Relaxed structures: InSn

Films of InSn with (10-10) faces were cut to different thicknesses. Each has the bulk's composition, and bare surfaces. The in-plane lattice was held at the bulk's, and all atoms relaxed.

InSn (P63/mmc), relaxed in PBE:
{"group": "P6_3/mmc", "cell": {"a": 4.506, "c": 6.823}, "sites": [["In", "2a", 0, 0, 0], ["Sn", "2c", "1/3", "2/3", 0.25]]}

The (10-10) surface of InSn (P63/mmc), 4.0 Å film, relaxed in PBE:
4
Lattice="4.506 0 0 0 6.8234 0 0 0 15.6565" pbc="T T F"
Sn 0 1.706 6.747
In 2.253 0 7.828
In 2.253 3.412 7.828
Sn 0 5.118 8.909

The (10-10) surface of InSn (P63/mmc), 8.0 Å film, relaxed in PBE:
8
Lattice="4.506 0 0 0 6.8234 0 0 0 19.6413" pbc="T T F"
Sn 0 1.706 7.03
Sn 0 5.118 7.857
In 2.253 0.202 8.709
In 2.253 3.209 8.709
In 0 3.614 10.932
In 0 6.621 10.932
Sn 2.253 1.706 11.785
Sn 2.253 5.118 12.611

The (10-10) surface of InSn (P63/mmc), 12.0 Å film, relaxed in PBE:
12
Lattice="4.506 0 0 0 6.8234 0 0 0 23.626" pbc="T T F"
In 2.253 3.617 7.213
In 2.253 6.618 7.213
Sn 0 1.706 8.126
Sn 0 5.118 9.226
Sn 2.253 1.706 10.244
In 0 0 11.813
In 0 3.412 11.813
Sn 2.253 5.118 13.382
Sn 0 1.706 14.4
Sn 0 5.118 15.5
In 2.253 0.205 16.413
In 2.253 3.207 16.413

The (10-10) surface of InSn (P63/mmc), 15.9 Å film, relaxed in PBE:
16
Lattice="4.506 0 0 0 6.8234 0 0 0 27.6108" pbc="T T F"
Sn 0 1.706 6.856
In 2.253 3.416 7.96
In 2.253 6.819 7.96
Sn 0 5.118 9.172
Sn 2.253 1.706 10.545
In 0 3.423 11.83
In 0 6.812 11.83
Sn 2.253 5.118 13.185
Sn 0 1.706 14.426
In 2.253 0.011 15.781
In 2.253 3.4 15.781
Sn 0 5.118 17.066
Sn 2.253 1.706 18.438
In 0 0.005 19.651
In 0 3.407 19.651
Sn 2.253 5.118 20.755
